Relaxed structures: MgCdSn2O6

Biaxial strain was applied to MgCdSn2O6 in the (10-10) plane. Positive strain is tensile. The atoms and the rest of the lattice relaxed, so that the only stress is the imposed one.

MgCdSn2O6 (R3), -0.75% biaxial strain in the (10-10) plane, relaxed in PBEsol (VASP):
10
Lattice="2.6786 -4.7746 1.5728 -2.6786 -4.7746 1.5728 0 -4.7696 -3.13" pbc="T T T"
O 1.142 -5.964 -1.753
O -0.815 -8.266 -1.664
O -2.078 -5.969 -0.12
Sn -0.002 -12.197 0.019
Mg -0.002 -9.204 0.005
Cd 0.009 -5.31 0.012
Sn 0 -2.184 -0.004
O 1.832 -8.263 0.122
O -1.012 -8.269 1.563
O 0.926 -5.969 1.899

MgCdSn2O6 (R3), +0.75% biaxial strain in the (10-10) plane, relaxed in PBEsol (VASP):
10
Lattice="2.7191 -4.843 1.5426 -2.7191 -4.843 1.5426 0 -4.8492 -3.1044" pbc="T T T"
O -0.839 -8.388 -1.656
O 1.167 -6.072 -1.745
O -2.106 -6.066 -0.134
Sn 0.002 -12.369 -0.022
Mg 0.002 -9.346 -0.007
Cd -0.009 -5.37 -0.013
Sn 0 -2.225 0.003
O 1.87 -8.39 0.103
O -1.034 -8.383 1.527
O 0.948 -6.067 1.848

MgCdSn2O6 (R3), +1.5% biaxial strain in the (10-10) plane, relaxed in PBEsol (VASP):
10
Lattice="2.7393 -4.8766 1.5259 -2.7394 -4.8766 1.5262 0.0002 -4.8902 -3.0944" pbc="T T T"
O -0.851 -8.449 -1.656
O 1.178 -6.128 -1.744
O -2.121 -6.115 -0.144
Sn 0.005 -12.455 -0.047
Mg 0.002 -9.416 -0.015
Cd -0.018 -5.402 -0.029
Sn 0 -2.245 0.006
O 1.89 -8.453 0.091
O -1.044 -8.439 1.507
O 0.959 -6.115 1.82

MgCdSn2O6 (R3), +1.5% biaxial strain in the (10-10) plane, other dimensions held, relaxed in PBEsol (VASP):
10
Lattice="2.7393 -4.8811 1.5582 -2.7393 -4.8811 1.5582 0 -4.8811 -3.1164" pbc="T T T"
O -0.85 -8.443 -1.661
O 1.173 -6.123 -1.744
O -2.119 -6.119 -0.124
Sn 0.003 -12.453 -0.006
Mg 0.001 -9.409 0.005
Cd -0.01 -5.407 -0.005
Sn 0 -2.245 0.006
O 1.892 -8.449 0.111
O -1.043 -8.444 1.553
O 0.953 -6.124 1.865
